Crystal record: CoWAs2 (P63/mmc)

This crystal was built from CoWP2 (P63/mmc) by replacing P by As.

How was it computed?
Our DFT code relaxed the cell in r2SCAN, with our DFT code's soft PAW datasets, plane waves to 500 eV, Gaussian smearing of 0.1 eV. A copy was also relaxed with the hybrid HSE06 (our DFT code) and PBEsol (our DFT code).

Computing times, on virtual CPUs of a shared AMD EPYC server
Method | k-points | One run
r2SCAN (our DFT code) | 14×14×4 | 64 s on 1 CPU
r2SCAN (VASP) | 14×14×4 | not given
PBEsol (our DFT code) | 14×14×4 | 36 s on 1 CPU
r2SCAN (our DFT code, second run) | 14×14×4 | 38 s on 1 CPU
HSE06 (our DFT code) | 11×11×3 | 30 s on 8 CPUs
RPA@r2SCAN (VASP) | n/a | not given
PBEsol+DMFT (w2dynamics) | 14×14×4 | not given
One run is the wall time to compute the 8-atom cell from scratch, at fixed geometry with those k-points, plus any analysis of its bands, orbitals and charges, which differs between methods. The RPA's time for a cell covers about twenty starts of its program, on the primitive cell and several k-meshes, which count as one run. DMFT's k-points and times are for primitive cells, which can have fewer atoms, and one run covers its bands and all the iterations of its loop.

The properties listed below are for a state with no moment on Co. HSE06 tends to make a metal's bands too wide and its moments too large, so a GGA is often nearer to measurement. The density of states is a broadened average over interpolated bands, and can be 20% or more from the value at the Fermi level itself.

What does the calculation predict?
Property | r2SCAN | HSE06 | PBEsol
Formation energy (eV/atom) | −0.098 | −0.080 | −0.180
Volume per atom (Å³) | 14.83 | 14.59 | 14.57
Bulk modulus (GPa) | n/a | 201 | 202
Density of states at E_F (states/eV per atom) | 0.50 | 0.38 | 0.51
Shear modulus (GPa) | n/a | 115 | 106
Debye temperature from elasticity (K) | n/a | 434 | 418

It has no band gap in r2SCAN, and the states at the Fermi level are mainly Co d and W d. It has none in HSE06 either. The machine-learned potential PET-OMat-S disagrees on the shear modulus, giving 72 GPa. Dynamical mean-field theory (PBEsol+DMFT in w2dynamics; U = 7.3 eV and J = 0.88 eV on Co d; a static U of 2 eV on As p) describes the paramagnet at 600 K. Such results depend on U and J, and some true Mott insulators stay metals. The paramagnet is a Fermi liquid. It has a mass enhancement of 1.2 and no large unscreened d moment.

What is known of its stability?
At 0 K, PBEsol finds no imaginary vibration at the zone centre. The RPA's numerical error is about 5 meV per atom in a crystal with a clear gap and 15 in one without, or at times three times that, so it doesn't resolve smaller differences. Its formation energies count from magnetic elements whose own energies can be 0.1 to 0.2 eV per atom off. In RPA@r2SCAN (VASP), at the r2SCAN geometry, this crystal's formation energy from the elements is −0.100 eV/atom.

Where are the atoms?
data_CoWAs2
_symmetry_space_group_name_H-M 'P63/mmc'
_symmetry_Int_Tables_number 194
_cell_length_a 3.438
_cell_length_b 3.438
_cell_length_c 11.591
_cell_angle_alpha 90
_cell_angle_beta 90
_cell_angle_gamma 120
loop_
_atom_site_label
_atom_site_fract_x
_atom_site_fract_y
_atom_site_fract_z
As1 0.3333 0.6667 0.1097
Co1 0 0 0
W1 0 0 0.25